Magnetic moments of Sm2Mn3Si5 (Ibam)

The starting structure is that of Nd2Co3Ge5 (Ibam), with Nd replaced by Sm, Co replaced by Mn, and Ge replaced by Si.

Method
VASP relaxed the atoms and the lattice in PBE, with PBE PAW potentials (Si, Mn_pv, Sm_3), a 520 eV cutoff, Gaussian smearing of 0.1 eV and 5×5×5 k-points along the computed cell's own vectors. The spins are collinear and spin–orbit coupling is left out, so no moment has an orbital part. An atom's moment is the part within a sphere round it, so the atoms' moments needn't add up to the cell's. In a test, such moments on V to Ni lay typically 0.2 to 0.4 μB from measured ordered moments. In a test, a search of spin orders like the one below ended with antiparallel spins for three in four known antiferromagnets, and with parallel ones for seven in eight ferromagnets.

Computing times, on virtual CPUs of a shared server
Method | k-points | Work | Runs | Total CPU time
PBE (VASP) | 5×5×5 | 1 cell of 20 atoms, relaxed | 7 | 5.8 h
A total includes any relaxation, mostly from another method's geometry, and further runs for band edges, spin states, other properties or references, whose cells and meshes can differ.

The 4f electrons of Sm are frozen in the core, as in Sm³⁺, so no computed moment includes theirs. By Hund's rules the free ion has 0.71 μB, from spin and orbit together, and a crystal's field can lower that. The PBE formation energy is against the pure elements, each relaxed by the same method, and has no fitted corrections. In a test on known compounds, such values lay typically 0.05 eV per atom from measured enthalpies, and over 0.18 in one case of ten. It doesn't show whether the crystal is stable against other compounds.

Structure
The crystal is orthorhombic, Ibam (No. 72), with a = 9.596 Å, b = 12.082 Å, c = 5.482 Å. These and the sites are of the conventional cell, and the computed one has 20 atoms.

Element | Site | Position | Spin moment in PBE, without the 4f electrons of Sm (μB)
Si | 8g | 0, 0.2911, 1/4 | −0.02
Si | 8j | 0.3253, 0.0960, 0 | 0.00
Si | 4a | 0, 0, 1/4 | −0.04
Mn | 8j | 0.0839, 0.1455, 0 | 1.28
Mn | 4b | 0, 1/2, 1/4 | −1.70
Sm | 8j | 0.2662, 0.3639, 0 | −0.03

Results
Net spin moment of the 20-atom cell, without the 4f electrons of Sm: PBE gives 1.27 μB
Formation energy: PBE gives −0.556 eV/atom
Volume: PBE gives 15.89 Å³ per atom

In PBE the state given has antiparallel spins that don't cancel, and no gap or one of under 0.1 eV. Its spins started with sizes of 4 μB on Mn. The crystal was first relaxed from a start with parallel spins, and two other patterns of signs were then tried at that geometry. The lower lay 12 meV per atom of Mn below the first state, so it was relaxed in its turn and is the one given. The first had parallel spins, with a net moment of 6.40 μB for this cell. An order that wasn't tried may lie lower. The relaxation kept the symmetry of the atoms and their starting spins. Any distortions of under 0.02 Å were then averaged out.